Relaxed structures: MgHfSi2O7

In MgHfSi2O7, one Si atom in 6 was replaced by B, Al or Ga. All runs used one cell of 33 atoms, in which the atoms and the lattice relaxed.

B substituting for Si in MgHfSi2O7 (C2), 1 in 6, spin-polarized, relaxed in PBE:
33
Lattice="3.1842 6.3329 -0.0488 -5.4978 3.1294 4.2302 5.4918 -3.1902 4.2689" pbc="T T T"
O 0.613 1.488 1.244
O 2.519 4.755 1.21
Hf -0.706 3.108 1.488
Hf 3.894 3.185 1.528
Mg 0.035 -0.007 2.591
O -0.05 4.556 2.822
O 4.59 4.6 2.822
O 3.25 1.825 2.911
O -1.481 1.862 2.919
O 5.855 0.619 4.088
Si 7.07 1.708 4.129
O 2.02 5.68 4.148
O 3.549 -0.674 4.183
O 1.167 0.648 4.239
O 6.337 3.146 4.18
Si 0.823 4.575 4.212
Si 5.529 4.551 4.173
O -2.843 5.424 4.234
O -0.421 7.112 4.184
Si -2.318 1.812 4.323
Si 2.366 1.764 4.298
B -3.966 4.367 4.348
O 1.557 3.156 4.479
O -3.028 3.268 4.719
O 4.587 4.621 5.508
O -0.22 4.752 5.488
O -1.298 1.615 5.617
O 3.391 1.601 5.561
Hf 0.066 -0.043 5.884
Mg 3.951 3.114 6.784
Mg -0.951 3.279 6.787
O 2.505 4.727 7.02
O 0.868 0.96 7.359

Al substituting for Si in MgHfSi2O7 (C2), 1 in 6, spin-polarized, relaxed in PBE:
33
Lattice="3.2756 6.2816 0.0301 -5.6318 3.1452 4.3287 5.6311 -3.1053 4.2979" pbc="T T T"
O 2.712 4.676 1.335
O 0.374 1.52 1.539
Hf 4.134 3.078 1.614
Hf -0.846 3.156 1.649
Mg 3.46 6.141 2.668
O 3.427 1.702 2.947
O -0.067 4.635 2.911
O -1.763 2.119 3.027
O 4.81 4.494 2.972
O 2.093 5.697 4.214
O 3.663 -0.689 4.3
O 6.228 0.478 4.285
O 1.242 0.663 4.28
Si 7.345 1.718 4.323
Si 2.467 1.764 4.295
O 1.669 3.175 4.302
Si 0.88 4.586 4.259
O -2.62 5.547 4.314
O -0.406 7.068 4.349
Si -2.499 1.913 4.444
Si 5.704 4.506 4.368
Al -4.249 4.785 4.406
O 6.427 3.044 4.496
O -3.317 3.284 4.811
O 3.448 1.712 5.612
O -0.083 4.671 5.619
O -1.438 1.643 5.658
O 4.68 4.651 5.652
Hf 0.009 0.029 5.853
Mg -0.762 3.076 6.962
Mg 4.125 3.167 6.959
O 0.602 1.395 7.154
O 2.586 4.902 7.26

Ga substituting for Si in MgHfSi2O7 (C2), 1 in 6, spin-polarized, relaxed in PBE:
33
Lattice="3.2542 6.4245 0.0399 -5.5458 3.197 4.2353 5.6176 -3.1803 4.3171" pbc="T T T"
O 2.734 4.716 1.34
O 0.256 1.64 1.609
Hf 4.12 3.08 1.568
Hf -0.89 3.329 1.643
Mg 0.452 -0.24 2.459
O -0.006 4.783 2.81
O 3.451 1.669 2.886
O 4.859 4.43 2.999
O -1.961 2.54 3.083
O 1.672 3.217 4.123
Si 0.952 4.681 4.144
O 2.195 5.759 4.133
O 1.316 0.653 4.201
Si 2.485 1.819 4.211
O -2.529 5.646 4.21
O 3.662 -0.709 4.29
O 6.113 0.634 4.294
O -0.274 7.111 4.252
Si 7.321 1.759 4.382
Si 5.733 4.552 4.387
Ga -4.121 4.722 4.369
Si -2.546 1.979 4.479
O 6.56 3.179 4.652
O -3.562 3.086 5.14
O 3.441 1.819 5.541
O 0.014 4.722 5.516
O -1.344 1.663 5.55
O 4.683 4.768 5.633
Hf 3.294 6.427 5.81
Mg -0.617 3.139 6.868
Mg 4.136 3.262 6.921
O 0.659 1.403 7.064
O 2.624 5.041 7.206
